Relaxed structures: LuNi2B2C

Hydrostatic pressure was applied to LuNi2B2C. The atoms and the lattice relaxed at each pressure.

LuNi2B2C (I4/mmm), at 2 GPa, relaxed in PBE:
{"group": "I4/mmm", "cell": {"a": 3.459, "c": 10.52}, "sites": [["B", "4e", 0, 0, 0.3584], ["C", "2b", 0, 0, 0.5], ["Lu", "2a", 0, 0, 0], ["Ni", "4d", 0, 0.5, 0.25]]}

LuNi2B2C (I4/mmm), at 2 GPa, relaxed in r2SCAN:
{"group": "I4/mmm", "cell": {"a": 3.43, "c": 10.507}, "sites": [["B", "4e", 0, 0, 0.3586], ["C", "2b", 0, 0, 0.5], ["Lu", "2a", 0, 0, 0], ["Ni", "4d", 0, 0.5, 0.25]]}

LuNi2B2C (I4/mmm), at 4 GPa, relaxed in PBE:
{"group": "I4/mmm", "cell": {"a": 3.448, "c": 10.486}, "sites": [["B", "4e", 0, 0, 0.3583], ["C", "2b", 0, 0, 0.5], ["Lu", "2a", 0, 0, 0], ["Ni", "4d", 0, 0.5, 0.25]]}

LuNi2B2C (I4/mmm), at 4 GPa, relaxed in r2SCAN:
{"group": "I4/mmm", "cell": {"a": 3.419, "c": 10.474}, "sites": [["B", "4e", 0, 0, 0.3584], ["C", "2b", 0, 0, 0.5], ["Lu", "2a", 0, 0, 0], ["Ni", "4d", 0, 0.5, 0.25]]}

LuNi2B2C (I4/mmm), at 6 GPa, relaxed in PBE:
{"group": "I4/mmm", "cell": {"a": 3.437, "c": 10.454}, "sites": [["B", "4e", 0, 0, 0.3581], ["C", "2b", 0, 0, 0.5], ["Lu", "2a", 0, 0, 0], ["Ni", "4d", 0, 0.5, 0.25]]}

LuNi2B2C (I4/mmm), at 6 GPa, relaxed in r2SCAN:
{"group": "I4/mmm", "cell": {"a": 3.409, "c": 10.442}, "sites": [["B", "4e", 0, 0, 0.3583], ["C", "2b", 0, 0, 0.5], ["Lu", "2a", 0, 0, 0], ["Ni", "4d", 0, 0.5, 0.25]]}
